Relaxed structures: PbTeO3

A uniaxial stress strained PbTeO3 along [010]. Positive strain is tensile. The atoms and the rest of the lattice relaxed, so that the only stress is the imposed one.

PbTeO3 (P21/m), relaxed in r2SCAN (VASP):
{"group": "P2_1/m", "cell": {"a": 4.4, "b": 5.65, "c": 7.133, "beta": 94.53}, "sites": [["O", "2e", 0.1657, 0.75, 0.1573], ["O", "4f", 0.2767, 0.0114, 0.6507], ["Pb", "2e", 0.2448, 0.25, 0.3571], ["Te", "2e", 0.2583, 0.25, 0.8351]]}

PbTeO3 (P21/m), relaxed in PBEsol (VASP):
{"group": "P2_1/m", "cell": {"a": 4.278, "b": 5.682, "c": 7.033, "beta": 93.88}, "sites": [["O", "2e", 0.1854, 0.75, 0.1397], ["O", "4f", 0.2678, 0.0117, 0.6537], ["Pb", "2e", 0.238, 0.25, 0.3571], ["Te", "2e", 0.2599, 0.25, 0.8443]]}

PbTeO3 (P21/m), relaxed in r2SCAN+rVV10 (VASP):
{"group": "P2_1/m", "cell": {"a": 4.351, "b": 5.628, "c": 6.996, "beta": 96.44}, "sites": [["O", "2e", 0.1584, 0.75, 0.1509], ["O", "4f", 0.2791, 0.0105, 0.6537], ["Pb", "2e", 0.23, 0.25, 0.3532], ["Te", "2e", 0.2726, 0.25, 0.8422]]}

PbTeO3 (P21/m), -2% uniaxial strain along [010], relaxed in r2SCAN (VASP):
{"group": "P2_1/m", "cell": {"a": 4.455, "b": 5.537, "c": 7.135, "beta": 93.92}, "sites": [["O", "2e", 0.1653, 0.75, 0.1569], ["O", "4f", 0.276, 0.0081, 0.6504], ["Pb", "2e", 0.2488, 0.25, 0.3566], ["Te", "2e", 0.2528, 0.25, 0.8351]]}

PbTeO3 (P21/m), -2% uniaxial strain along [010], relaxed in PBEsol (VASP):
{"group": "P2_1/m", "cell": {"a": 4.332, "b": 5.572, "c": 7.032, "beta": 93.35}, "sites": [["O", "2e", 0.1844, 0.75, 0.1389], ["O", "4f", 0.2666, 0.0085, 0.6531], ["Pb", "2e", 0.2418, 0.25, 0.3566], ["Te", "2e", 0.2536, 0.25, 0.8442]]}

PbTeO3 (P21/m), -2% uniaxial strain along [010], relaxed in r2SCAN+rVV10 (VASP):
{"group": "P2_1/m", "cell": {"a": 4.411, "b": 5.514, "c": 7.002, "beta": 95.52}, "sites": [["O", "2e", 0.1602, 0.75, 0.1506], ["O", "4f", 0.277, 0.0072, 0.6531], ["Pb", "2e", 0.2363, 0.25, 0.3534], ["Te", "2e", 0.2638, 0.25, 0.8418]]}

PbTeO3 (P21/m), -1% uniaxial strain along [010], relaxed in r2SCAN (VASP):
{"group": "P2_1/m", "cell": {"a": 4.428, "b": 5.594, "c": 7.135, "beta": 94.22}, "sites": [["O", "2e", 0.1655, 0.75, 0.1572], ["O", "4f", 0.2764, 0.0097, 0.6505], ["Pb", "2e", 0.2469, 0.25, 0.3569], ["Te", "2e", 0.2555, 0.25, 0.835]]}

PbTeO3 (P21/m), -1% uniaxial strain along [010], relaxed in PBEsol (VASP):
{"group": "P2_1/m", "cell": {"a": 4.302, "b": 5.629, "c": 7.033, "beta": 93.63}, "sites": [["O", "2e", 0.1853, 0.75, 0.1394], ["O", "4f", 0.2672, 0.0101, 0.6534], ["Pb", "2e", 0.2398, 0.25, 0.3568], ["Te", "2e", 0.2569, 0.25, 0.8442]]}

PbTeO3 (P21/m), -1% uniaxial strain along [010], relaxed in r2SCAN+rVV10 (VASP):
{"group": "P2_1/m", "cell": {"a": 4.382, "b": 5.57, "c": 7.001, "beta": 95.95}, "sites": [["O", "2e", 0.1598, 0.75, 0.1511], ["O", "4f", 0.2777, 0.0089, 0.6532], ["Pb", "2e", 0.2334, 0.25, 0.3534], ["Te", "2e", 0.2675, 0.25, 0.8417]]}

PbTeO3 (P21/m), +1% uniaxial strain along [010], relaxed in r2SCAN (VASP):
{"group": "P2_1/m", "cell": {"a": 4.373, "b": 5.707, "c": 7.133, "beta": 94.82}, "sites": [["O", "2e", 0.1658, 0.75, 0.1574], ["O", "4f", 0.2771, 0.0131, 0.6509], ["Pb", "2e", 0.2429, 0.25, 0.3575], ["Te", "2e", 0.2612, 0.25, 0.8352]]}

PbTeO3 (P21/m), +1% uniaxial strain along [010], relaxed in PBEsol (VASP):
{"group": "P2_1/m", "cell": {"a": 4.24, "b": 5.742, "c": 7.033, "beta": 94.41}, "sites": [["O", "2e", 0.1857, 0.75, 0.1401], ["O", "4f", 0.2689, 0.0134, 0.6544], ["Pb", "2e", 0.2341, 0.25, 0.3572], ["Te", "2e", 0.2663, 0.25, 0.8448]]}

PbTeO3 (P21/m), +1% uniaxial strain along [010], relaxed in r2SCAN+rVV10 (VASP):
{"group": "P2_1/m", "cell": {"a": 4.323, "b": 5.683, "c": 6.993, "beta": 96.87}, "sites": [["O", "2e", 0.1576, 0.75, 0.1509], ["O", "4f", 0.2798, 0.0121, 0.654], ["Pb", "2e", 0.2268, 0.25, 0.3532], ["Te", "2e", 0.2769, 0.25, 0.8425]]}

PbTeO3 (P21/m), +2% uniaxial strain along [010], relaxed in r2SCAN (VASP):
{"group": "P2_1/m", "cell": {"a": 4.343, "b": 5.763, "c": 7.128, "beta": 95.18}, "sites": [["O", "2e", 0.1658, 0.75, 0.1571], ["O", "4f", 0.2774, 0.0148, 0.6513], ["Pb", "2e", 0.2401, 0.25, 0.3577], ["Te", "2e", 0.2647, 0.25, 0.8357]]}

PbTeO3 (P21/m), +2% uniaxial strain along [010], relaxed in PBEsol (VASP):
{"group": "P2_1/m", "cell": {"a": 4.205, "b": 5.799, "c": 7.029, "beta": 94.98}, "sites": [["O", "2e", 0.185, 0.75, 0.1401], ["O", "4f", 0.2703, 0.0151, 0.6551], ["Pb", "2e", 0.2299, 0.25, 0.3572], ["Te", "2e", 0.2737, 0.25, 0.8455]]}

PbTeO3 (P21/m), +2% uniaxial strain along [010], relaxed in r2SCAN+rVV10 (VASP):
{"group": "P2_1/m", "cell": {"a": 4.292, "b": 5.739, "c": 6.989, "beta": 97.39}, "sites": [["O", "2e", 0.156, 0.75, 0.1506], ["O", "4f", 0.281, 0.0138, 0.6544], ["Pb", "2e", 0.223, 0.25, 0.353], ["Te", "2e", 0.2827, 0.25, 0.843]]}

PbTeO3 (P21/m), +2% uniaxial strain along [010], other dimensions held, relaxed in r2SCAN (VASP):
{"group": "P2_1/m", "cell": {"a": 4.399, "b": 5.763, "c": 7.134, "beta": 94.49}, "sites": [["O", "2e", 0.1649, 0.75, 0.159], ["O", "4f", 0.2783, 0.0145, 0.65], ["Pb", "2e", 0.2484, 0.25, 0.3583], ["Te", "2e", 0.2587, 0.25, 0.8338]]}

PbTeO3 (P21/m), +2% uniaxial strain along [010], other dimensions held, relaxed in PBEsol (VASP):
{"group": "P2_1/m", "cell": {"a": 4.273, "b": 5.799, "c": 7.033, "beta": 93.98}, "sites": [["O", "2e", 0.1851, 0.75, 0.1409], ["O", "4f", 0.2681, 0.0147, 0.6533], ["Pb", "2e", 0.2378, 0.25, 0.3585], ["Te", "2e", 0.2605, 0.25, 0.8432]]}

PbTeO3 (P21/m), +2% uniaxial strain along [010], other dimensions held, relaxed in r2SCAN+rVV10 (VASP):
{"group": "P2_1/m", "cell": {"a": 4.353, "b": 5.739, "c": 6.996, "beta": 96.4}, "sites": [["O", "2e", 0.1579, 0.75, 0.152], ["O", "4f", 0.2794, 0.0135, 0.6532], ["Pb", "2e", 0.2309, 0.25, 0.3545], ["Te", "2e", 0.2722, 0.25, 0.841]]}
